Relaxed structures: Cu2InGaTe4

Biaxial strain was applied to Cu2InGaTe4 in the (110) plane. Positive strain is tensile. The atoms and the rest of the lattice relaxed, so that the only stress is the imposed one.

Cu2InGaTe4 (I-4), +0.75% biaxial strain in the (110) plane, relaxed in r2SCAN:
{"group": "C2", "cell": {"a": 8.625, "b": 12.359, "c": 6.137, "beta": 134.63}, "sites": [["Cu", "2a", 0, 0.0005, 0], ["Cu", "2b", 0, 0.7504, 0.5], ["Ga", "2b", 0, 0.2504, 0.5], ["In", "2a", 0, 0.5008, 0], ["Te", "4c", 0.2281, 0.8696, 0.9904], ["Te", "4c", 0.2379, 0.1293, 0.4657]]}

Cu2InGaTe4 (I-4), +0.75% biaxial strain in the (110) plane, relaxed in PBEsol:
{"group": "C2", "cell": {"a": 8.549, "b": 12.276, "c": 6.084, "beta": 134.62}, "sites": [["Cu", "2a", 0, 0.0006, 0], ["Cu", "2b", 0, 0.7505, 0.5], ["Ga", "2b", 0, 0.2505, 0.5], ["In", "2a", 0, 0.5008, 0], ["Te", "4c", 0.2244, 0.8696, 0.9863], ["Te", "4c", 0.2382, 0.1293, 0.4624]]}

Cu2InGaTe4 (I-4), +0.75% biaxial strain in the (110) plane, relaxed in HSE06:
{"group": "C2", "cell": {"a": 8.66, "b": 12.388, "c": 6.162, "beta": 134.63}, "sites": [["Cu", "2a", 0, 0.0006, 0], ["Cu", "2b", 0, 0.7505, 0.5], ["Ga", "2b", 0, 0.2504, 0.5], ["In", "2a", 0, 0.5007, 0], ["Te", "4c", 0.2334, 0.8697, 0.9958], ["Te", "4c", 0.2382, 0.1293, 0.4713]]}

Cu2InGaTe4 (I-4), +1.5% biaxial strain in the (110) plane, relaxed in r2SCAN:
{"group": "C2", "cell": {"a": 8.582, "b": 12.451, "c": 6.144, "beta": 134.27}, "sites": [["Cu", "2a", 0, 0.0009, 0], ["Cu", "2b", 0, 0.7508, 0.5], ["Ga", "2b", 0, 0.2509, 0.5], ["In", "2a", 0, 0.5015, 0], ["Te", "4c", 0.2285, 0.8691, 0.9907], ["Te", "4c", 0.238, 0.1288, 0.4658]]}

Cu2InGaTe4 (I-4), +1.5% biaxial strain in the (110) plane, relaxed in PBEsol:
{"group": "C2", "cell": {"a": 8.504, "b": 12.367, "c": 6.091, "beta": 134.24}, "sites": [["Cu", "2a", 0, 0.0011, 0], ["Cu", "2b", 0, 0.751, 0.5], ["Ga", "2b", 0, 0.2509, 0.5], ["In", "2a", 0, 0.5015, 0], ["Te", "4c", 0.2246, 0.8691, 0.9865], ["Te", "4c", 0.2383, 0.1287, 0.4624]]}

Cu2InGaTe4 (I-4), +1.5% biaxial strain in the (110) plane, relaxed in HSE06:
{"group": "C2", "cell": {"a": 8.618, "b": 12.48, "c": 6.17, "beta": 134.27}, "sites": [["Cu", "2a", 0, 0.0011, 0], ["Cu", "2b", 0, 0.7509, 0.5], ["Ga", "2b", 0, 0.2508, 0.5], ["In", "2a", 0, 0.5013, 0], ["Te", "4c", 0.2339, 0.8692, 0.9965], ["Te", "4c", 0.2385, 0.1288, 0.4718]]}

Cu2InGaTe4 (I-4), +2.25% biaxial strain in the (110) plane, relaxed in r2SCAN:
{"group": "C2", "cell": {"a": 8.543, "b": 12.543, "c": 6.153, "beta": 133.91}, "sites": [["Cu", "2a", 0, 0.0014, 0], ["Cu", "2b", 0, 0.7511, 0.5], ["Ga", "2b", 0, 0.2512, 0.5], ["In", "2a", 0, 0.5021, 0], ["Te", "4c", 0.2288, 0.8687, 0.9911], ["Te", "4c", 0.2382, 0.1284, 0.466]]}

Cu2InGaTe4 (I-4), +2.25% biaxial strain in the (110) plane, relaxed in PBEsol:
{"group": "C2", "cell": {"a": 8.461, "b": 12.459, "c": 6.098, "beta": 133.88}, "sites": [["Cu", "2a", 0, 0.0016, 0], ["Cu", "2b", 0, 0.7514, 0.5], ["Ga", "2b", 0, 0.2513, 0.5], ["In", "2a", 0, 0.5022, 0], ["Te", "4c", 0.2247, 0.8686, 0.9865], ["Te", "4c", 0.2384, 0.1282, 0.4623]]}

Cu2InGaTe4 (I-4), +2.25% biaxial strain in the (110) plane, relaxed in HSE06:
{"group": "C2", "cell": {"a": 8.579, "b": 12.573, "c": 6.179, "beta": 133.92}, "sites": [["Cu", "2a", 0, 0.0016, 0], ["Cu", "2b", 0, 0.7512, 0.5], ["Ga", "2b", 0, 0.2511, 0.5], ["In", "2a", 0, 0.5018, 0], ["Te", "4c", 0.2345, 0.8688, 0.9973], ["Te", "4c", 0.2389, 0.1283, 0.4724]]}

Cu2InGaTe4 (I-4), +2.25% biaxial strain in the (110) plane, other dimensions held, relaxed in r2SCAN:
{"group": "C2", "cell": {"a": 8.67, "b": 12.543, "c": 6.2, "beta": 134.36}, "sites": [["Cu", "2a", 0, 0.0008, 0], ["Cu", "2b", 0, 0.7505, 0.5], ["Ga", "2b", 0, 0.2507, 0.5], ["In", "2a", 0, 0.5012, 0], ["Te", "4c", 0.229, 0.8694, 0.9913], ["Te", "4c", 0.2382, 0.129, 0.4667]]}

Cu2InGaTe4 (I-4), +2.25% biaxial strain in the (110) plane, other dimensions held, relaxed in PBEsol:
{"group": "C2", "cell": {"a": 8.598, "b": 12.459, "c": 6.148, "beta": 134.36}, "sites": [["Cu", "2a", 0, 0.0009, 0], ["Cu", "2b", 0, 0.7507, 0.5], ["Ga", "2b", 0, 0.2507, 0.5], ["In", "2a", 0, 0.5012, 0], ["Te", "4c", 0.2248, 0.8694, 0.9865], ["Te", "4c", 0.2385, 0.1288, 0.4629]]}

Cu2InGaTe4 (I-4), +2.25% biaxial strain in the (110) plane, other dimensions held, relaxed in HSE06:
{"group": "C2", "cell": {"a": 8.705, "b": 12.573, "c": 6.225, "beta": 134.36}, "sites": [["Cu", "2a", 0, 0.9991, 0], ["Cu", "2b", 0, 0.7494, 0.5], ["Ga", "2b", 0, 0.2493, 0.5], ["In", "2a", 0, 0.4989, 0], ["Te", "4c", 0.2346, 0.8711, 0.4731], ["Te", "4c", 0.2375, 0.1305, 0.0024]]}
